Relaxed structures: ZrPdTe4

In ZrPdTe4, one Zr atom in 4 was replaced by Ti, Mo or Hf. All runs used one cell of 24 atoms, in which the atoms and the lattice relaxed.

ZrPdTe4 (P-3m1), relaxed in vdW-DF3-opt1 (Quantum ESPRESSO):
{"group": "P-3m1", "cell": {"a": 3.99, "c": 11.837}, "sites": [["Pd", "1b", 0, 0, 0.5], ["Te", "2d", "1/3", "2/3", 0.1502], ["Te", "2d", "1/3", "2/3", 0.6174], ["Zr", "1a", 0, 0, 0]]}

Ti substituting for Zr in ZrPdTe4 (P-3m1), 1 in 4, relaxed in r2SCAN+rVV10 (VASP):
{"group": "P-3m1", "cell": {"a": 7.985, "c": 12.057}, "sites": [["Pd", "1b", 0, 0, 0.5], ["Pd", "3f", 0, 0.5, 0.5], ["Te", "2d", "1/3", "2/3", 0.1472], ["Te", "2d", "1/3", "2/3", 0.6142], ["Te", "6i", 0.1618, 0.3235, 0.8572], ["Te", "6i", 0.1665, 0.333, 0.3861], ["Ti", "1a", 0, 0, 0], ["Zr", "3e", 0, 0.5, 0]]}

Ti substituting for Zr in ZrPdTe4 (P-3m1), 1 in 4, relaxed in rev-vdW-DF2 (VASP):
{"group": "P-3m1", "cell": {"a": 7.964, "c": 11.883}, "sites": [["Pd", "1b", 0, 0, 0.5], ["Pd", "3f", 0, 0.5, 0.5], ["Te", "2d", "1/3", "2/3", 0.1508], ["Te", "2d", "1/3", "2/3", 0.6176], ["Te", "6i", 0.1618, 0.3236, 0.8537], ["Te", "6i", 0.1664, 0.3329, 0.383], ["Ti", "1a", 0, 0, 0], ["Zr", "3e", 0, 0.5, 0]]}

Mo substituting for Zr in ZrPdTe4 (P-3m1), 1 in 4, spin-polarized, relaxed in r2SCAN+rVV10 (VASP):
{"group": "P-3m1", "cell": {"a": 8.007, "c": 11.996}, "sites": [["Mo", "1a", 0, 0, 0], ["Pd", "1b", 0, 0, 0.5], ["Pd", "3f", 0, 0.5, 0.5], ["Te", "2d", "1/3", "2/3", 0.1472], ["Te", "2d", "1/3", "2/3", 0.6141], ["Te", "6i", 0.1629, 0.3258, 0.8564], ["Te", "6i", 0.1664, 0.3329, 0.3861], ["Zr", "3e", 0, 0.5, 0]]}

Mo substituting for Zr in ZrPdTe4 (P-3m1), 1 in 4, spin-polarized, relaxed in rev-vdW-DF2 (VASP):
{"group": "P-3m1", "cell": {"a": 7.935, "c": 11.893}, "sites": [["Mo", "1a", 0, 0, 0], ["Pd", "1b", 0, 0, 0.5], ["Pd", "3f", 0, 0.5, 0.5], ["Te", "2d", "1/3", "2/3", 0.1511], ["Te", "2d", "1/3", "2/3", 0.6181], ["Te", "6i", 0.1615, 0.3229, 0.853], ["Te", "6i", 0.1662, 0.3324, 0.3821], ["Zr", "3e", 0, 0.5, 0]]}

Hf substituting for Zr in ZrPdTe4 (P-3m1), 1 in 4, relaxed in r2SCAN+rVV10 (VASP):
{"group": "P-3m1", "cell": {"a": 8.009, "c": 12.154}, "sites": [["Hf", "1a", 0, 0, 0], ["Pd", "1b", 0, 0, 0.5], ["Pd", "3f", 0, 0.5, 0.5], ["Te", "2d", "1/3", "2/3", 0.1458], ["Te", "2d", "1/3", "2/3", 0.6125], ["Te", "6i", 0.1652, 0.3304, 0.8555], ["Te", "6i", 0.1667, 0.3333, 0.3874], ["Zr", "3e", 0, 0.5, 0]]}

Hf substituting for Zr in ZrPdTe4 (P-3m1), 1 in 4, relaxed in rev-vdW-DF2 (VASP):
{"group": "P-3m1", "cell": {"a": 7.991, "c": 11.947}, "sites": [["Hf", "1a", 0, 0, 0], ["Pd", "1b", 0, 0, 0.5], ["Pd", "3f", 0, 0.5, 0.5], ["Te", "2d", "1/3", "2/3", 0.1497], ["Te", "2d", "1/3", "2/3", 0.6158], ["Te", "6i", 0.1654, 0.3309, 0.8514], ["Te", "6i", 0.1666, 0.3333, 0.3841], ["Zr", "3e", 0, 0.5, 0]]}

Hf substituting for Zr in ZrPdTe4 (P-3m1), 1 in 4, relaxed in vdW-DF3-opt1 (Quantum ESPRESSO):
{"group": "P-3m1", "cell": {"a": 7.979, "c": 11.843}, "sites": [["Hf", "1a", 0, 0, 0], ["Pd", "1b", 0, 0, 0.5], ["Pd", "3f", 0, 0.5, 0.5], ["Te", "2d", "1/3", "2/3", 0.1502], ["Te", "2d", "1/3", "2/3", 0.6172], ["Te", "6i", 0.1654, 0.3308, 0.851], ["Te", "6i", 0.1666, 0.3333, 0.3827], ["Zr", "3e", 0, 0.5, 0]]}
